Computed properties of CaZn2PAs (P3m1)

CaZn2PAs was modelled from SrZn2PAs (P3m1; itself made from SrZn2P2 by substitution) by replacing Sr by Ca.

Method
PBEsol: plane-wave DFT (VASP), gave the structure
MACE-MPA-0: machine-learned potential, relaxed for itself
r2SCAN: meta-GGA DFT (VASP), at the PBEsol geometry

Computing times, on virtual CPUs of a shared Intel Xeon server
Method | k-points | One run
PBEsol (VASP) | 10×10×5 | 65 s on 1 CPU
r2SCAN (VASP) | 10×10×5 | 4 min on 2 CPUs
MACE-MPA-0 | n/a | under 1 s on 1 CPU
One run is the wall time to compute the 5-atom cell from scratch, at fixed geometry with those k-points, plus any analysis of its bands, orbitals and charges, which differs between methods.

The formation energy's elemental references include orthorhombic P.

Properties
Band gap (eV): PBEsol gives 0.59, r2SCAN gives 0.98
Formation energy (eV/atom): PBEsol gives −0.675, MACE-MPA-0 gives −0.682
Volume per atom (Å³): PBEsol gives 19.46, MACE-MPA-0 gives 20.50
Bulk modulus (GPa): MACE-MPA-0 gives 60
Harmonic-mean electron mass (m_e): PBEsol gives 0.306
Harmonic-mean hole mass (m_e): PBEsol gives 0.18

In PBEsol the gap is indirect; the valence edge is mainly As p and P p.

Stability
At 0 K, MACE-MPA-0 finds no imaginary vibration in a supercell of 40 atoms.

Structure
The crystal is trigonal (P3m1). Its primitive cell in extended XYZ format, in Å:
5
Lattice="4.0563 0 0 -2.0282 3.5129 0 0 0 6.8292" pbc="T T T"
P 0 0 5.038
Zn 0 0 2.557
Zn 2.028 1.171 4.354
As 2.028 1.171 1.751
Ca 0 2.342 6.789